Relaxed structures from a DFT study of P on W's site in WS2 (P63/mmc)

They can include metastable forms and reference structures, such as a clean host or a free molecule. Learned potentials proposed many of the starting structures, and made any amorphous part.

A periodic cell (PS76W37, charge -2, atomic moments summing to 0.7 μB), relaxed in r2SCAN+rVV10:
114
Lattice="-11.0967 -8.2372 0 -12.6819 5.4914 0 -6.341 0 -12.4942" pbc="T T T"
S -15.809 -7.375 -10.923
S -23.762 -4.586 -10.931
S -20.598 -4.593 -10.916
S -14.272 -4.581 -10.936
S -17.464 -4.514 -10.922
S -25.339 -1.844 -10.936
S -22.181 -1.832 -10.931
S -19.027 -1.783 -10.945
S -15.856 -1.808 -10.937
S -12.698 -1.844 -10.933
S -9.545 -1.848 -10.936
S -23.789 0.904 -10.933
S -20.616 0.933 -10.932
S -17.438 0.934 -10.931
S -14.267 0.906 -10.937
S -11.125 0.895 -10.935
S -7.968 0.891 -10.894
S -15.814 3.638 -10.945
S -19.035 3.68 -10.915
W -14.223 -6.422 -9.371
P -16.95 -6.123 -9.374
W -25.345 -3.673 -9.371
W -22.18 -3.668 -9.371
W -12.689 -3.67 -9.371
W -19.049 -3.588 -9.37
W -15.845 -3.619 -9.371
W -23.768 -0.925 -9.371
W -20.605 -0.891 -9.371
W -17.441 -0.893 -9.37
W -14.273 -0.915 -9.37
W -11.121 -0.932 -9.37
W -7.973 -0.932 -9.369
W -22.216 1.825 -9.371
W -19.03 1.846 -9.37
W -15.835 1.826 -9.37
W -12.693 1.814 -9.37
W -9.549 1.801 -9.369
W -17.388 4.519 -9.371
S -15.81 -7.374 -7.82
S -20.598 -4.592 -7.824
S -14.272 -4.581 -7.806
S -11.107 -4.588 -7.809
S -17.464 -4.515 -7.82
S -25.339 -1.844 -7.806
S -22.181 -1.832 -7.811
S -19.028 -1.783 -7.796
S -15.857 -1.808 -7.804
S -12.698 -1.844 -7.807
S -9.545 -1.849 -7.804
S -20.616 0.933 -7.809
S -17.438 0.934 -7.81
S -14.267 0.906 -7.804
S -11.126 0.895 -7.804
S -7.971 0.89 -7.842
S -15.814 3.638 -7.796
S -19.034 3.68 -7.825
S -12.666 3.651 -7.81
S -17.437 -6.407 -4.688
S -14.266 -6.406 -4.684
S -11.097 -6.407 -4.683
S -22.194 -3.66 -4.685
S -19.022 -3.661 -4.688
S -15.851 -3.662 -4.686
S -12.681 -3.661 -4.683
S -9.512 -3.662 -4.685
S -20.609 -0.915 -4.685
S -17.437 -0.915 -4.686
S -14.266 -0.915 -4.684
S -11.096 -0.915 -4.687
S -7.926 -0.914 -4.69
S -4.754 -0.913 -4.686
S -19.023 1.831 -4.687
S -15.852 1.832 -4.684
S -12.682 1.833 -4.685
S -9.51 1.831 -4.69
S -14.267 4.578 -4.683
W -12.682 -7.321 -3.12
W -20.608 -4.576 -3.125
W -17.437 -4.576 -3.125
W -14.266 -4.577 -3.122
W -11.096 -4.576 -3.121
W -7.925 -4.576 -3.123
W -22.194 -1.83 -3.122
W -19.023 -1.83 -3.124
W -15.852 -1.831 -3.124
W -12.681 -1.83 -3.122
W -9.51 -1.83 -3.125
W -6.341 -1.829 -3.125
W -17.437 0.916 -3.124
W -14.266 0.916 -3.123
W -11.095 0.917 -3.126
W -7.926 0.916 -3.128
W -4.755 0.917 -3.123
W -15.851 3.662 -3.122
W -12.682 3.663 -3.122
S -14.267 -6.407 -1.557
S -11.097 -6.407 -1.558
S -22.192 -3.661 -1.56
S -19.023 -3.661 -1.563
S -15.853 -3.661 -1.561
S -12.681 -3.661 -1.559
S -9.511 -3.66 -1.561
S -6.34 -3.659 -1.562
S -20.608 -0.915 -1.561
S -17.437 -0.915 -1.562
S -14.267 -0.915 -1.562
S -11.095 -0.914 -1.563
S -7.925 -0.914 -1.564
S -4.756 -0.914 -1.562
S -15.852 1.831 -1.561
S -12.681 1.831 -1.561
S -9.51 1.83 -1.564
S -6.342 1.831 -1.563
S -14.267 4.578 -1.557

A periodic cell (PS76W37, atomic moments summing to 0.9 μB), relaxed in r2SCAN+rVV10:
114
Lattice="-11.0967 -8.2372 0 -12.6819 5.4914 0 -6.341 0 -12.4942" pbc="T T T"
S -14.253 -4.57 -10.952
S -15.792 3.628 -10.952
S -15.824 -7.38 -10.911
S -23.752 -4.58 -10.93
S -20.582 -4.603 -10.899
S -17.472 -4.508 -10.912
S -9.555 -1.855 -10.933
S -25.34 -1.838 -10.939
S -22.18 -1.83 -10.931
S -19.028 -1.758 -10.95
S -15.847 -1.807 -10.939
S -12.693 -1.84 -10.933
S -23.784 0.902 -10.932
S -20.613 0.939 -10.931
S -17.435 0.938 -10.936
S -14.262 0.906 -10.935
S -11.133 0.89 -10.937
S -19.033 3.694 -10.901
S -7.961 0.89 -10.85
W -14.223 -6.397 -9.378
P -16.94 -6.109 -9.412
W -25.337 -3.67 -9.372
W -22.172 -3.663 -9.367
W -12.683 -3.667 -9.37
W -19.026 -3.552 -9.374
W -15.819 -3.624 -9.378
W -23.769 -0.926 -9.37
W -20.609 -0.884 -9.369
W -17.433 -0.886 -9.372
W -14.269 -0.913 -9.369
W -11.123 -0.931 -9.363
W -8.007 -0.937 -9.355
W -22.213 1.82 -9.367
W -19.021 1.848 -9.369
W -15.836 1.824 -9.371
W -12.69 1.822 -9.368
W -9.569 1.768 -9.351
W -17.346 4.526 -9.377
S -15.852 -7.373 -7.871
S -17.477 -4.537 -7.868
S -20.579 -4.592 -7.829
S -14.26 -4.576 -7.799
S -11.105 -4.591 -7.806
S -9.56 -1.864 -7.791
S -25.349 -1.837 -7.806
S -22.181 -1.828 -7.806
S -19.024 -1.762 -7.794
S -15.85 -1.815 -7.806
S -12.698 -1.844 -7.802
S -20.611 0.938 -7.806
S -17.433 0.936 -7.806
S -14.266 0.907 -7.804
S -11.147 0.889 -7.787
S -8.008 0.866 -7.812
S -15.796 3.632 -7.795
S -19.023 3.692 -7.833
S -12.658 3.659 -7.808
S -17.438 -6.407 -4.685
S -14.268 -6.407 -4.684
S -11.097 -6.407 -4.683
S -22.193 -3.661 -4.684
S -19.021 -3.661 -4.686
S -15.852 -3.662 -4.684
S -12.681 -3.66 -4.682
S -9.511 -3.661 -4.684
S -20.608 -0.914 -4.685
S -17.436 -0.915 -4.684
S -14.266 -0.915 -4.682
S -11.097 -0.914 -4.683
S -7.927 -0.914 -4.688
S -4.754 -0.914 -4.686
S -19.022 1.832 -4.686
S -15.851 1.831 -4.683
S -12.682 1.832 -4.682
S -9.512 1.83 -4.687
S -14.266 4.577 -4.682
W -12.682 -7.322 -3.121
W -20.607 -4.576 -3.125
W -17.437 -4.577 -3.123
W -14.267 -4.577 -3.122
W -11.096 -4.576 -3.123
W -7.925 -4.575 -3.124
W -22.193 -1.83 -3.124
W -19.022 -1.83 -3.124
W -15.852 -1.831 -3.123
W -12.681 -1.83 -3.121
W -9.51 -1.83 -3.124
W -6.341 -1.829 -3.126
W -17.437 0.916 -3.124
W -14.267 0.916 -3.121
W -11.096 0.917 -3.123
W -7.927 0.915 -3.126
W -4.755 0.916 -3.122
W -15.851 3.662 -3.122
W -12.682 3.663 -3.121
S -14.266 -6.408 -1.559
S -11.097 -6.407 -1.562
S -22.191 -3.66 -1.561
S -19.022 -3.661 -1.564
S -15.851 -3.662 -1.561
S -12.681 -3.661 -1.56
S -9.51 -3.661 -1.563
S -6.34 -3.659 -1.564
S -20.608 -0.915 -1.563
S -17.437 -0.915 -1.563
S -14.268 -0.915 -1.561
S -11.095 -0.914 -1.562
S -7.925 -0.914 -1.564
S -4.756 -0.915 -1.563
S -15.852 1.831 -1.562
S -12.681 1.832 -1.561
S -9.51 1.831 -1.564
S -6.342 1.83 -1.563
S -14.267 4.578 -1.558

A periodic cell (PS76W37, charge -1), relaxed in r2SCAN+rVV10:
114
Lattice="-11.0967 -8.2372 0 -12.6819 5.4914 0 -6.341 0 -12.4942" pbc="T T T"
S -15.843 -7.336 -10.973
S -14.307 -4.505 -10.966
S -17.531 -4.418 -10.97
S -25.386 -1.78 -10.959
S -19.093 -1.705 -10.953
S -15.905 -1.738 -10.954
S -15.86 3.69 -10.962
S -20.668 -4.553 -10.9
S -23.816 -4.525 -10.927
S -22.241 -1.766 -10.929
S -12.74 -1.769 -10.929
S -9.574 -1.749 -10.894
S -23.839 0.975 -10.936
S -20.677 1.004 -10.926
S -17.498 0.999 -10.933
S -14.316 0.966 -10.937
S -11.142 0.968 -10.895
S -19.117 3.745 -10.901
S -7.838 1.065 -10.6
P -16.966 -6.047 -9.548
W -14.272 -6.347 -9.407
W -25.403 -3.601 -9.379
W -22.24 -3.596 -9.363
W -15.886 -3.557 -9.406
W -12.74 -3.602 -9.378
W -19.122 -3.516 -9.392
W -23.834 -0.86 -9.375
W -14.33 -0.854 -9.372
W -20.669 -0.821 -9.37
W -17.489 -0.831 -9.38
W -22.276 1.89 -9.361
W -19.082 1.909 -9.364
W -15.892 1.888 -9.376
W -12.752 1.88 -9.362
W -17.441 4.56 -9.395
W -11.176 -0.863 -9.34
W -8.019 -0.874 -9.281
W -9.603 1.872 -9.281
S -15.979 -7.291 -7.96
S -17.56 -4.566 -7.961
S -20.66 -4.493 -7.799
S -14.335 -4.523 -7.823
S -11.17 -4.526 -7.809
S -25.421 -1.776 -7.811
S -22.249 -1.758 -7.81
S -15.921 -1.769 -7.812
S -12.765 -1.787 -7.801
S -9.618 -1.805 -7.77
S -6.377 -1.769 -7.799
S -19.08 -1.723 -7.809
S -20.674 0.995 -7.805
S -17.489 0.987 -7.814
S -14.33 0.965 -7.805
S -11.211 0.958 -7.77
S -15.872 3.706 -7.806
S -12.733 3.721 -7.812
S -8.121 0.897 -7.658
S -17.435 -6.412 -4.684
S -14.268 -6.411 -4.684
S -11.094 -6.409 -4.685
S -22.191 -3.665 -4.683
S -19.018 -3.667 -4.686
S -15.852 -3.667 -4.685
S -12.681 -3.664 -4.683
S -9.509 -3.664 -4.684
S -20.605 -0.919 -4.684
S -17.435 -0.919 -4.685
S -14.265 -0.918 -4.683
S -11.095 -0.917 -4.683
S -7.923 -0.919 -4.686
S -4.753 -0.916 -4.684
S -19.02 1.829 -4.684
S -15.85 1.829 -4.683
S -12.681 1.829 -4.681
S -9.51 1.829 -4.685
S -14.265 4.573 -4.684
W -12.68 -7.324 -3.124
W -20.606 -4.58 -3.121
W -17.435 -4.583 -3.12
W -14.266 -4.582 -3.122
W -11.096 -4.58 -3.122
W -7.924 -4.58 -3.124
W -22.192 -1.834 -3.123
W -19.02 -1.836 -3.124
W -15.851 -1.837 -3.123
W -12.681 -1.834 -3.121
W -9.509 -1.833 -3.123
W -6.339 -1.833 -3.121
W -17.435 0.911 -3.123
W -14.266 0.912 -3.121
W -11.095 0.914 -3.121
W -7.926 0.911 -3.125
W -4.753 0.912 -3.117
W -15.85 3.659 -3.12
W -12.681 3.659 -3.12
S -14.26 -6.411 -1.555
S -11.095 -6.41 -1.561
S -22.191 -3.663 -1.559
S -19.019 -3.665 -1.56
S -15.849 -3.666 -1.559
S -12.68 -3.664 -1.56
S -9.509 -3.664 -1.563
S -6.338 -3.664 -1.561
S -20.605 -0.918 -1.563
S -17.435 -0.919 -1.561
S -14.267 -0.918 -1.561
S -11.094 -0.917 -1.561
S -7.924 -0.917 -1.56
S -4.753 -0.919 -1.557
S -15.85 1.829 -1.56
S -12.68 1.829 -1.559
S -9.508 1.827 -1.56
S -6.339 1.825 -1.557
S -14.265 4.577 -1.557

A periodic cell (PS36W17, charge -1), relaxed in r2SCAN+rVV10:
54
Lattice="9.5115 0 0 4.7557 8.2372 0 0 0 12.4942" pbc="T T T"
S 4.71 0.872 1.511
S 7.907 6.388 1.539
S 11.037 6.381 1.52
S 1.512 0.874 1.625
S 7.909 0.896 1.638
S 3.114 3.626 1.553
S 6.295 3.639 1.562
S 9.444 3.617 1.63
S 4.712 6.37 1.562
W 3.168 1.787 3.105
W 6.232 1.79 3.104
P 9.549 1.89 3.11
W 4.694 4.534 3.107
W 7.856 4.591 3.109
W 11.06 4.584 3.111
W 6.326 7.25 3.103
W 12.595 7.242 3.105
W 9.467 7.293 3.108
S 1.515 0.868 4.583
S 7.912 0.896 4.57
S 9.442 3.611 4.59
S 4.716 6.372 4.649
S 4.71 0.873 4.703
S 3.114 3.623 4.664
S 6.29 3.635 4.653
S 7.902 6.391 4.676
S 11.042 6.385 4.699
S 3.166 1.827 7.801
S 6.34 1.827 7.8
S 9.508 1.828 7.802
S 4.752 4.574 7.802
S 7.924 4.574 7.802
S 11.093 4.573 7.801
S 6.337 7.321 7.803
S 9.509 7.321 7.803
S 12.679 7.322 7.8
W 1.587 0.918 9.361
W 4.759 0.92 9.362
W 7.929 0.919 9.361
W 3.172 3.663 9.361
W 6.344 3.663 9.361
W 9.514 3.664 9.361
W 4.757 6.411 9.362
W 7.929 6.41 9.362
W 11.1 6.41 9.361
S 3.166 1.828 10.922
S 6.34 1.827 10.923
S 9.508 1.828 10.921
S 4.752 4.574 10.92
S 7.923 4.574 10.92
S 11.092 4.574 10.921
S 6.337 7.322 10.922
S 9.51 7.321 10.92
S 12.678 7.323 10.923

A periodic cell (PS76W37, atomic moments summing to 0.8 μB), relaxed in r2SCAN+rVV10:
114
Lattice="-11.0967 -8.2372 0 -12.6819 5.4914 0 -6.341 0 -12.4942" pbc="T T T"
S -15.763 -7.383 -10.994
S -14.188 -4.558 -10.975
S -17.412 -4.455 -10.996
S -25.297 -1.835 -10.955
S -15.79 -1.788 -10.958
S -15.764 3.626 -10.962
S -23.709 -4.58 -10.919
S -20.548 -4.631 -10.862
S -22.14 -1.842 -10.914
S -18.998 -1.767 -10.949
S -12.624 -1.824 -10.922
S -9.49 -1.837 -10.888
S -23.731 0.911 -10.924
S -20.582 0.927 -10.912
S -17.394 0.936 -10.934
S -14.203 0.915 -10.932
S -11.029 0.901 -10.883
S -19.021 3.666 -10.909
S -7.749 0.946 -10.617
P -16.869 -6.059 -9.588
W -14.197 -6.394 -9.414
W -25.313 -3.665 -9.379
W -12.638 -3.663 -9.371
W -19.003 -3.566 -9.38
W -15.766 -3.61 -9.413
W -23.742 -0.925 -9.367
W -20.567 -0.902 -9.356
W -17.389 -0.898 -9.38
W -14.222 -0.91 -9.37
W -18.981 1.836 -9.363
W -15.793 1.828 -9.377
W -12.643 1.826 -9.353
W -17.355 4.518 -9.406
W -22.14 -3.669 -9.345
W -7.925 -0.964 -9.295
W -11.073 -0.929 -9.325
W -22.172 1.819 -9.343
W -9.512 1.775 -9.233
S -15.951 -7.342 -7.981
S -17.422 -4.598 -7.945
S -20.541 -4.558 -7.777
S -14.232 -4.584 -7.823
S -11.075 -4.597 -7.797
S -25.343 -1.831 -7.818
S -22.157 -1.826 -7.796
S -18.969 -1.785 -7.792
S -15.806 -1.824 -7.817
S -12.666 -1.85 -7.79
S -20.565 0.921 -7.792
S -17.382 0.92 -7.814
S -14.231 0.911 -7.802
S -18.961 3.656 -7.807
S -15.786 3.65 -7.813
S -12.644 3.669 -7.8
S -9.513 -1.874 -7.749
S -8.038 0.842 -7.658
S -11.138 0.888 -7.741
S -17.44 -6.408 -4.667
S -14.272 -6.408 -4.668
S -11.099 -6.406 -4.668
S -22.196 -3.663 -4.666
S -19.022 -3.663 -4.67
S -15.856 -3.664 -4.669
S -12.683 -3.66 -4.666
S -9.513 -3.661 -4.669
S -20.61 -0.916 -4.67
S -17.438 -0.916 -4.669
S -14.268 -0.915 -4.666
S -11.099 -0.914 -4.667
S -7.927 -0.916 -4.669
S -4.756 -0.912 -4.668
S -19.023 1.832 -4.67
S -15.853 1.832 -4.666
S -12.685 1.832 -4.664
S -9.515 1.831 -4.669
S -14.269 4.576 -4.665
W -12.683 -7.321 -3.107
W -20.609 -4.576 -3.108
W -17.438 -4.577 -3.106
W -14.269 -4.577 -3.108
W -11.098 -4.576 -3.107
W -7.926 -4.576 -3.111
W -22.194 -1.83 -3.108
W -19.023 -1.83 -3.11
W -15.853 -1.832 -3.108
W -12.683 -1.829 -3.106
W -9.511 -1.83 -3.109
W -6.341 -1.829 -3.108
W -17.437 0.916 -3.109
W -14.269 0.916 -3.105
W -11.098 0.917 -3.106
W -7.928 0.915 -3.11
W -4.757 0.916 -3.105
W -15.853 3.663 -3.105
W -12.685 3.663 -3.103
S -6.341 -3.661 -1.55
S -20.608 -0.914 -1.551
S -14.266 -6.407 -1.545
S -11.099 -6.407 -1.547
S -22.193 -3.66 -1.545
S -19.023 -3.66 -1.549
S -15.852 -3.662 -1.547
S -12.684 -3.661 -1.546
S -9.51 -3.661 -1.55
S -17.438 -0.915 -1.55
S -14.27 -0.916 -1.546
S -11.096 -0.915 -1.548
S -7.927 -0.915 -1.548
S -4.757 -0.915 -1.545
S -15.855 1.831 -1.545
S -12.685 1.831 -1.544
S -9.512 1.83 -1.548
S -6.344 1.829 -1.546
S -14.27 4.58 -1.54

A periodic cell (PS36W17, atomic moments summing to 0.9 μB), relaxed in r2SCAN+rVV10:
54
Lattice="9.5115 0 0 4.7557 8.2372 0 0 0 12.4942" pbc="T T T"
S 4.752 0.91 1.523
S 7.963 6.424 1.54
S 11.08 6.41 1.522
S 1.565 0.906 1.634
S 7.943 0.922 1.639
S 9.496 3.642 1.639
S 3.173 3.667 1.556
S 6.35 3.672 1.567
S 4.766 6.422 1.572
W 3.215 1.84 3.115
W 6.268 1.824 3.115
P 9.554 1.875 3.138
W 4.753 4.577 3.115
W 7.916 4.629 3.117
W 11.121 4.612 3.116
W 6.395 7.286 3.115
W 9.52 7.326 3.116
W 12.625 7.266 3.114
S 1.568 0.904 4.603
S 7.943 0.922 4.594
S 9.497 3.644 4.603
S 4.753 0.909 4.708
S 3.174 3.667 4.675
S 6.349 3.671 4.664
S 4.766 6.422 4.657
S 7.962 6.425 4.693
S 11.082 6.41 4.709
S 3.168 1.828 7.812
S 6.34 1.827 7.811
S 9.509 1.828 7.811
S 4.754 4.574 7.813
S 7.925 4.573 7.812
S 11.094 4.573 7.811
S 6.339 7.321 7.812
S 9.51 7.321 7.814
S 12.68 7.322 7.811
W 1.588 0.919 9.37
W 4.76 0.92 9.371
W 7.93 0.919 9.37
W 3.173 3.664 9.37
W 6.346 3.663 9.37
W 9.515 3.664 9.37
W 4.759 6.412 9.37
W 7.93 6.41 9.37
W 11.102 6.41 9.37
S 3.166 1.829 10.93
S 6.341 1.828 10.93
S 9.509 1.828 10.928
S 4.753 4.575 10.928
S 7.925 4.574 10.928
S 11.093 4.574 10.929
S 6.339 7.322 10.929
S 9.51 7.321 10.928
S 12.679 7.323 10.93

A periodic cell (PS36W17, atomic moments summing to 0.9 μB), relaxed in r2SCAN+rVV10:
54
Lattice="9.5115 0 0 4.7557 8.2372 0 0 0 12.4942" pbc="T T T"
S 4.748 0.919 1.512
S 11.076 6.471 1.546
S 1.58 0.994 1.634
S 7.881 0.963 1.622
S 3.114 3.677 1.589
S 6.341 3.686 1.587
S 9.479 3.783 1.569
S 4.733 6.406 1.566
S 7.893 6.482 1.558
W 3.236 1.809 3.136
W 6.227 1.83 3.138
W 4.718 4.57 3.131
W 7.92 4.67 3.112
W 11.051 4.665 3.119
W 6.308 7.332 3.136
W 12.641 7.304 3.139
W 9.495 7.368 3.131
P 9.467 1.224 3.159
S 9.485 3.72 4.609
S 1.598 0.97 4.661
S 7.876 0.965 4.669
S 3.106 3.68 4.666
S 6.349 3.693 4.667
S 4.734 6.401 4.705
S 7.901 6.459 4.697
S 11.07 6.455 4.714
S 4.747 0.914 4.759
S 3.165 1.836 7.815
S 6.339 1.836 7.815
S 9.507 1.841 7.816
S 4.75 4.581 7.815
S 7.923 4.582 7.813
S 11.09 4.582 7.812
S 6.335 7.329 7.815
S 9.507 7.327 7.817
S 12.679 7.33 7.815
W 1.583 0.927 9.375
W 4.755 0.926 9.374
W 7.928 0.927 9.375
W 3.168 3.672 9.374
W 6.342 3.673 9.374
W 9.511 3.675 9.376
W 4.755 6.417 9.374
W 7.924 6.416 9.374
W 11.098 6.416 9.374
S 3.164 1.837 10.935
S 6.338 1.837 10.934
S 9.507 1.84 10.935
S 4.75 4.581 10.934
S 7.921 4.584 10.936
S 11.092 4.584 10.936
S 6.335 7.33 10.934
S 9.507 7.327 10.931
S 12.678 7.329 10.934

A periodic cell (PS76W37, atomic moments summing to 0.9 μB), relaxed in r2SCAN+rVV10:
114
Lattice="-11.0967 -8.2372 0 -12.6819 5.4914 0 -6.341 0 -12.4942" pbc="T T T"
S -19.037 -1.75 -10.953
S -15.839 -7.254 -10.858
S -23.776 -4.565 -10.931
S -20.588 -4.572 -10.91
S -14.304 -4.568 -10.909
S -17.446 -4.446 -10.935
S -25.326 -1.841 -10.94
S -22.185 -1.821 -10.932
S -15.859 -1.751 -10.944
S -12.709 -1.827 -10.93
S -9.543 -1.834 -10.929
S -23.799 0.917 -10.932
S -20.631 0.941 -10.932
S -11.158 0.9 -10.942
S -7.986 0.937 -10.871
S -17.456 0.959 -10.934
S -14.29 0.95 -10.935
S -19.039 3.671 -10.938
S -15.861 3.685 -10.934
W -14.2 -6.43 -9.362
W -25.358 -3.654 -9.366
W -12.705 -3.659 -9.369
W -22.185 -3.65 -9.371
W -19.002 -3.558 -9.391
W -15.876 -3.564 -9.383
W -7.962 -0.954 -9.359
W -23.766 -0.912 -9.368
W -20.618 -0.881 -9.371
W -17.452 -0.864 -9.375
W -14.28 -0.871 -9.371
W -11.128 -0.919 -9.366
W -22.225 1.835 -9.367
W -12.709 1.845 -9.368
W -9.616 1.804 -9.363
W -19.046 1.853 -9.367
W -15.867 1.863 -9.368
W -17.444 4.564 -9.359
P -17.484 -7.006 -9.327
S -17.438 -4.505 -7.887
S -15.815 -7.279 -7.834
S -20.577 -4.564 -7.84
S -14.31 -4.56 -7.834
S -11.118 -4.574 -7.805
S -25.319 -1.841 -7.79
S -22.182 -1.822 -7.808
S -19.03 -1.767 -7.801
S -15.862 -1.76 -7.809
S -12.713 -1.828 -7.808
S -9.548 -1.84 -7.799
S -20.631 0.937 -7.804
S -14.291 0.947 -7.804
S -11.162 0.9 -7.789
S -8.005 0.921 -7.825
S -17.455 0.952 -7.806
S -19.037 3.662 -7.785
S -15.855 3.677 -7.796
S -12.675 3.673 -7.805
S -17.436 -6.405 -4.683
S -14.267 -6.407 -4.684
S -11.096 -6.405 -4.682
S -22.192 -3.66 -4.683
S -19.02 -3.661 -4.687
S -15.852 -3.661 -4.687
S -12.682 -3.661 -4.683
S -9.511 -3.661 -4.681
S -20.608 -0.914 -4.682
S -17.437 -0.915 -4.684
S -14.266 -0.915 -4.684
S -11.096 -0.916 -4.683
S -7.925 -0.915 -4.683
S -4.755 -0.914 -4.682
S -19.023 1.83 -4.681
S -15.852 1.831 -4.683
S -12.682 1.832 -4.683
S -9.51 1.831 -4.685
S -14.266 4.577 -4.681
W -12.68 -7.321 -3.122
W -20.607 -4.575 -3.124
W -17.436 -4.575 -3.124
W -14.267 -4.575 -3.123
W -11.097 -4.574 -3.12
W -7.927 -4.576 -3.12
W -22.193 -1.829 -3.122
W -19.022 -1.831 -3.123
W -15.852 -1.831 -3.124
W -12.682 -1.831 -3.122
W -9.511 -1.831 -3.121
W -6.34 -1.831 -3.122
W -17.437 0.915 -3.122
W -14.267 0.915 -3.123
W -11.096 0.915 -3.123
W -7.925 0.916 -3.123
W -4.755 0.915 -3.121
W -15.852 3.661 -3.121
W -12.681 3.662 -3.121
S -14.266 -6.406 -1.56
S -11.095 -6.405 -1.56
S -22.191 -3.659 -1.561
S -19.022 -3.66 -1.562
S -15.851 -3.66 -1.562
S -12.682 -3.659 -1.559
S -9.511 -3.66 -1.558
S -6.341 -3.662 -1.56
S -20.607 -0.916 -1.559
S -17.436 -0.916 -1.562
S -14.267 -0.915 -1.562
S -11.096 -0.915 -1.562
S -7.925 -0.914 -1.561
S -4.755 -0.915 -1.561
S -15.852 1.83 -1.561
S -12.681 1.83 -1.562
S -9.511 1.831 -1.563
S -6.341 1.832 -1.562
S -14.266 4.578 -1.56

A periodic cell (PS36W17, charge +1), relaxed in HSE06:
54
Lattice="9.5115 0 0 4.7557 8.2372 0 0 0 12.4942" pbc="T T T"
S 7.98 6.441 1.521
S 11.074 6.384 1.548
S 1.609 0.868 1.591
S 4.757 0.915 1.558
S 7.901 0.871 1.641
S 6.381 3.636 1.612
S 3.207 3.678 1.559
S 9.462 3.708 1.599
S 4.766 6.437 1.586
W 3.202 1.855 3.117
P 10.028 2.134 3.094
W 4.785 4.589 3.124
W 11.132 4.585 3.119
W 7.925 4.679 3.125
W 6.425 7.27 3.114
W 9.511 7.324 3.124
W 12.606 7.293 3.099
W 6.282 1.776 3.167
S 1.58 0.857 4.621
S 9.474 3.694 4.629
S 4.758 6.448 4.639
S 4.713 0.907 4.705
S 7.849 0.891 4.654
S 3.198 3.68 4.681
S 6.377 3.66 4.665
S 7.975 6.441 4.72
S 11.088 6.397 4.691
S 3.174 1.832 7.824
S 6.344 1.829 7.822
S 9.513 1.831 7.823
S 4.76 4.577 7.825
S 7.931 4.577 7.824
S 11.099 4.575 7.823
S 6.343 7.324 7.825
S 9.515 7.325 7.826
S 12.686 7.326 7.822
W 1.592 0.923 9.37
W 4.765 0.924 9.372
W 7.933 0.921 9.37
W 3.178 3.667 9.371
W 6.35 3.666 9.37
W 9.52 3.666 9.371
W 4.763 6.415 9.372
W 7.934 6.413 9.371
W 11.107 6.413 9.37
S 3.171 1.833 10.919
S 6.347 1.832 10.919
S 9.512 1.831 10.918
S 4.759 4.579 10.917
S 7.929 4.577 10.917
S 11.1 4.579 10.917
S 6.344 7.326 10.918
S 9.516 7.323 10.915
S 12.683 7.326 10.919

A periodic cell (PS36W17, net moment 1 μB), relaxed in HSE06:
54
Lattice="9.5115 0 0 4.7557 8.2372 0 0 0 12.4942" pbc="T T T"
S 7.978 6.441 1.538
S 1.615 0.868 1.59
S 4.761 0.916 1.554
S 3.199 3.679 1.56
S 6.372 3.652 1.601
S 9.481 3.715 1.593
S 4.761 6.437 1.601
S 11.097 6.411 1.557
S 7.927 0.913 1.668
W 3.21 1.844 3.116
W 6.299 1.79 3.14
P 10.019 2.126 3.084
W 4.777 4.585 3.123
W 11.126 4.598 3.117
W 7.932 4.66 3.117
W 6.414 7.286 3.115
W 9.521 7.329 3.124
W 12.627 7.304 3.139
S 1.589 0.873 4.614
S 9.474 3.686 4.614
S 4.741 0.913 4.699
S 7.876 0.884 4.662
S 3.192 3.674 4.677
S 6.374 3.662 4.652
S 4.771 6.433 4.651
S 7.973 6.438 4.699
S 11.086 6.395 4.695
S 3.179 1.836 7.822
S 6.351 1.835 7.82
S 9.52 1.836 7.821
S 4.766 4.582 7.823
S 7.936 4.581 7.823
S 11.105 4.581 7.822
S 6.35 7.329 7.823
S 9.522 7.329 7.824
S 12.691 7.329 7.82
W 1.598 0.926 9.371
W 4.771 0.927 9.371
W 7.939 0.925 9.37
W 3.184 3.671 9.37
W 6.355 3.669 9.371
W 9.525 3.67 9.37
W 4.768 6.418 9.371
W 7.94 6.417 9.371
W 11.112 6.417 9.37
S 3.179 1.837 10.919
S 6.352 1.835 10.921
S 9.519 1.835 10.919
S 4.766 4.583 10.918
S 7.936 4.581 10.918
S 11.106 4.582 10.918
S 6.35 7.329 10.918
S 9.522 7.329 10.917
S 12.69 7.33 10.92

A periodic cell (PS36W17, charge -1), relaxed in HSE06:
54
Lattice="9.5115 0 0 4.7557 8.2372 0 0 0 12.4942" pbc="T T T"
S 4.758 0.913 1.549
S 1.603 0.863 1.609
S 3.175 3.666 1.569
S 6.355 3.657 1.598
S 9.473 3.707 1.611
S 4.758 6.417 1.596
S 7.964 6.432 1.558
S 11.095 6.412 1.556
S 7.93 0.916 1.66
W 3.207 1.82 3.12
W 6.305 1.801 3.129
P 10.008 2.122 3.108
W 4.759 4.574 3.123
W 7.917 4.638 3.121
W 11.103 4.609 3.122
W 6.387 7.281 3.12
W 9.521 7.33 3.123
W 12.645 7.304 3.129
S 1.595 0.863 4.62
S 7.911 0.903 4.62
S 9.47 3.695 4.623
S 4.751 0.911 4.7
S 3.174 3.664 4.675
S 6.356 3.66 4.65
S 4.762 6.415 4.652
S 7.963 6.431 4.685
S 11.091 6.407 4.693
S 3.174 1.832 7.821
S 6.346 1.831 7.819
S 9.514 1.832 7.82
S 4.76 4.578 7.822
S 7.93 4.578 7.822
S 11.1 4.577 7.821
S 6.344 7.325 7.822
S 9.517 7.326 7.822
S 12.685 7.326 7.818
W 1.592 0.922 9.37
W 4.765 0.923 9.37
W 7.934 0.921 9.37
W 3.178 3.667 9.37
W 6.349 3.665 9.37
W 9.519 3.666 9.37
W 4.762 6.414 9.37
W 7.935 6.414 9.37
W 11.107 6.414 9.37
S 3.173 1.833 10.919
S 6.347 1.831 10.922
S 9.514 1.832 10.919
S 4.76 4.579 10.918
S 7.93 4.578 10.918
S 11.1 4.578 10.919
S 6.344 7.325 10.919
S 9.517 7.325 10.918
S 12.685 7.327 10.921
